Relaxed structures: Al2SeS

Hydrostatic pressure was applied to Al2SeS. The atoms and the lattice relaxed at each pressure.

Al2SeS (P-6m2), at 1 GPa, relaxed in PBE+D3(BJ) (VASP):
{"group": "P-6m2", "cell": {"a": 3.616, "c": 15.681}, "sites": [["Al", "2g", 0, 0, 0.0814], ["Al", "2i", "2/3", "1/3", 0.4184], ["S", "2g", 0, 0, 0.3527], ["Se", "2h", "1/3", "2/3", 0.1593]]}

Al2SeS (P-6m2), at 2 GPa, relaxed in PBE+D3(BJ) (VASP):
{"group": "P-6m2", "cell": {"a": 3.597, "c": 15.473}, "sites": [["Al", "2g", 0, 0, 0.0822], ["Al", "2i", "2/3", "1/3", 0.4176], ["S", "2g", 0, 0, 0.3508], ["Se", "2h", "1/3", "2/3", 0.1613]]}

Al2SeS (P-6m2), at 4 GPa, relaxed in PBE+D3(BJ) (VASP):
{"group": "P-6m2", "cell": {"a": 3.562, "c": 15.181}, "sites": [["Al", "2g", 0, 0, 0.0831], ["Al", "2i", "2/3", "1/3", 0.4166], ["S", "2g", 0, 0, 0.3482], ["Se", "2h", "1/3", "2/3", 0.1641]]}
